Relaxed structures: CsGe

In CsGe, every Ge atom was replaced by Si or Sn. Each began in the structure of CsGe, and the atoms and the lattice relaxed within its symmetry.

CsGe (Cmcm), relaxed in PBEsol (VASP):
{"group": "Cmcm", "cell": {"a": 5.622, "b": 13.453, "c": 4.032}, "sites": [["Cs", "4c", 0, 0.349, 0.75], ["Ge", "4c", 0, 0.0526, 0.75]]}

CsSi (Cmcm), relaxed in PBEsol (VASP):
{"group": "Cmcm", "cell": {"a": 5.565, "b": 13.351, "c": 3.912}, "sites": [["Cs", "4c", 0, 0.3478, 0.75], ["Si", "4c", 0, 0.0478, 0.75]]}

CsSn (Cmcm), held on the lattice of CsGe, relaxed in PBEsol (VASP):
{"group": "Cmcm", "cell": {"a": 5.621, "b": 13.451, "c": 4.032}, "sites": [["Cs", "4c", 0, 0.3466, 0.75], ["Sn", "4c", 0, 0.0704, 0.75]]}
